HfTaSnSe6 (P3m1)

The starting structure is that of SnSe2 (P-3m1), with 1/3 of the Sn replaced by Hf and 1/3 of the Sn replaced by Ta in one ordered arrangement.

How was it computed?
r2SCAN+D3(BJ): meta-GGA DFT (VASP), gave the structure
rev-vdW-DF2: plane-wave DFT (VASP), relaxed for itself

Computing times, on virtual CPUs of a shared Intel Xeon server
Method | k-points | One run
r2SCAN+D3(BJ) (VASP) | 10×10×2 | not given
r2SCAN+D3(BJ) (GPAW) | 10×10×2 | 8.6 min on 8 CPUs
rev-vdW-DF2 (VASP) | 10×10×2 | not given
MS2 (VASP) | 10×10×2 | not given
One run is the wall time to compute the 9-atom cell from scratch, at fixed geometry with those k-points, plus any analysis of its bands, orbitals and charges, which differs between methods.

The density of states is a broadened average over interpolated bands, and can be 20% or more from the value at the Fermi level itself.

Where are the atoms?
The crystal is trigonal (P3m1). Its primitive cell in extended XYZ format, in Å:
9
Lattice="1.845 -3.1956 0 -3.6899 0 0 0 0 -18.6569" pbc="T T T"
Se 0 -2.13 -13.968
Se -1.845 -1.065 -17.078
Se 0 -2.13 -7.773
Se -1.845 -1.065 -10.812
Se 0 -2.13 -1.658
Se -1.845 -1.065 -4.682
Sn 0 0 -0.038
Hf 0 0 -12.391
Ta 0 0 -6.228

What does the calculation predict?
Method | Formation energy (eV/atom) | Volume per atom (Å³) | Density of states at E_F (states/eV per atom)
r2SCAN+D3(BJ) | −0.937 | 24.44 | 0.28
rev-vdW-DF2 | −0.789 | 24.31 | 0.29

It has no band gap in r2SCAN+D3(BJ), and the states at the Fermi level are mainly Ta d.